Mg2PbO4 (Fd-3m)

The starting structure is that of Mg2SnO4 (Fd-3m), with Sn replaced by Pb.

How was it computed?
PBE: plane-wave DFT (VASP), gave the structure
HSE06: hybrid DFT (VASP), at the PBE geometry
SevenNet-l3i5: machine-learned potential, relaxed for itself
r2SCAN: meta-GGA DFT (GPAW), at the PBE geometry

Computing times, on virtual CPUs of a shared server
Method | k-points | One run
PBE (VASP) | 5×5×5 | not given
r2SCAN (GPAW) | 5×5×5 | 17 min on 4 CPUs
HSE06 (VASP) | 3×3×3 | not given
SevenNet-l3i5 | n/a | under 1 s on 1 CPU
One run is the wall time to compute the 14-atom cell from scratch, at fixed geometry with those k-points, plus any analysis of its bands, orbitals and charges, which differs between methods.

Spin-orbit coupling is left out of the properties listed below, though the crystal holds Pb. In PBE, the valence edge lies off the points of symmetry and was only roughly located, which at times puts the hole mass 10% or more off.

Where are the atoms?
{"space_group": "Fd-3m (No. 227, origin choice 1)", "abc_angstrom": [8.84, 8.84, 8.84], "angles": [90, 90, 90], "sites": [["O", "32e", 0.1375, 0.1375, 0.3625], ["Mg", "16c", 0.125, 0.125, 0.125], ["Pb", "8b", 0, 0, 0.5]]}

Mg has 6 O at 2.11 Å; Pb has 4 O at 2.11 Å.

What does the calculation predict?
Property | Method and value
Band gap (eV) | PBE gives 0.51, HSE06 gives 1.90, r2SCAN gives 0.97
Formation energy (eV/atom) | PBE gives −1.946, SevenNet-l3i5 gives −1.894
Volume per atom (Å³) | PBE gives 12.33, SevenNet-l3i5 gives 12.45
Bulk modulus (GPa) | PBE gives 125, SevenNet-l3i5 gives 108
Harmonic-mean electron mass (m_e) | PBE gives 0.106
Harmonic-mean hole mass (m_e) | PBE gives 1.58
Shear modulus (GPa) | PBE gives 52, SevenNet-l3i5 gives 45

In PBE the gap is nearly direct; the valence edge is mainly O p; the conduction edge is mainly O p and Pb s. In GPAW, PBE gives a band gap of 0.61 eV.

What is known of its stability?
At 0 K, PBE finds no imaginary vibration at the zone centre.